Relaxed structures: LaRuIn4

The outermost plane of In on both faces of a (001) film of LaRuIn4 was replaced by Al, Ga or Sn. The film has 24 atoms in its cell. They relaxed, at the in-plane lattice that an earlier step gave it.

A (001) film of LaRuIn4, about 15 Å thick (on the ordered crystal's own axes), relaxed in PBEsol:
24
Lattice="8.4344 0 0 0 4.4019 0 0 0 26.1758" pbc="T T F"
La 2.109 0 6.761
In 4.771 2.201 6.898
In 7.881 2.201 6.898
Ru 6.326 0 7.816
In 2.109 2.201 9.056
In 4.236 0 9.37
In 8.416 0 9.37
In 6.326 2.201 9.701
Ru 2.109 0 10.908
In 0.513 2.201 11.703
In 3.705 2.201 11.703
La 6.326 0 12.314
La 2.109 0 13.862
In 4.73 2.201 14.473
In 7.922 2.201 14.473
Ru 6.326 0 15.268
In 2.109 2.201 16.475
In 0.018 0 16.805
In 4.199 0 16.805
In 6.326 2.201 17.119
Ru 2.109 0 18.36
In 0.553 2.201 19.277
In 3.664 2.201 19.277
La 6.326 0 19.414

A (001) film of LaRuIn4, about 15 Å thick (on the ordered crystal's own axes), with Al for the outermost In, relaxed in PBEsol:
24
Lattice="8.4344 0 0 0 4.4019 0 0 0 25.6531" pbc="T T F"
La 2.109 0 6.526
Al 4.955 2.201 6.875
Al 7.697 2.201 6.875
Ru 6.326 0 7.531
In 2.109 2.201 8.77
In 4.244 0 9.092
In 8.408 0 9.092
In 6.326 2.201 9.523
Ru 2.109 0 10.617
In 0.514 2.201 11.43
In 3.703 2.201 11.43
La 6.326 0 12.08
La 2.109 0 13.573
In 4.731 2.201 14.223
In 7.921 2.201 14.223
Ru 6.326 0 15.036
In 2.109 2.201 16.13
In 0.026 0 16.561
In 4.191 0 16.561
In 6.326 2.201 16.883
Ru 2.109 0 18.122
Al 0.737 2.201 18.778
Al 3.48 2.201 18.778
La 6.326 0 19.127

A (001) film of LaRuIn4, about 15 Å thick (on the ordered crystal's own axes), with Ga for the outermost In, relaxed in PBEsol:
24
Lattice="8.4344 0 0 0 4.4019 0 0 0 25.6531" pbc="T T F"
La 2.109 0 6.549
Ga 4.917 2.201 6.818
Ga 7.734 2.201 6.818
Ru 6.326 0 7.533
In 2.109 2.201 8.788
In 4.245 0 9.1
In 8.407 0 9.1
In 6.326 2.201 9.481
Ru 2.109 0 10.631
In 0.511 2.201 11.435
In 3.707 2.201 11.435
La 6.326 0 12.07
La 2.109 0 13.583
In 4.728 2.201 14.218
In 7.924 2.201 14.218
Ru 6.326 0 15.022
In 2.109 2.201 16.173
In 0.028 0 16.553
In 4.189 0 16.553
In 6.326 2.201 16.865
Ru 2.109 0 18.12
Ga 0.7 2.201 18.835
Ga 3.517 2.201 18.835
La 6.326 0 19.104

A (001) film of LaRuIn4, about 15 Å thick (on the ordered crystal's own axes), with Sn for the outermost In, relaxed in PBEsol:
24
Lattice="8.4344 0 0 0 4.4019 0 0 0 25.6531" pbc="T T F"
La 2.109 0 6.529
Sn 4.778 2.201 6.647
Sn 7.874 2.201 6.647
Ru 6.326 0 7.548
In 2.109 2.201 8.821
In 4.256 0 9.138
In 8.395 0 9.138
In 6.326 2.201 9.453
Ru 2.109 0 10.629
In 0.529 2.201 11.455
In 3.688 2.201 11.455
La 6.326 0 12.03
La 2.109 0 13.623
In 4.746 2.201 14.199
In 7.905 2.201 14.199
Ru 6.326 0 15.024
In 2.109 2.201 16.2
In 0.039 0 16.515
In 4.178 0 16.515
In 6.326 2.201 16.832
Ru 2.109 0 18.105
Sn 0.561 2.201 19.007
Sn 3.657 2.201 19.007
La 6.326 0 19.125
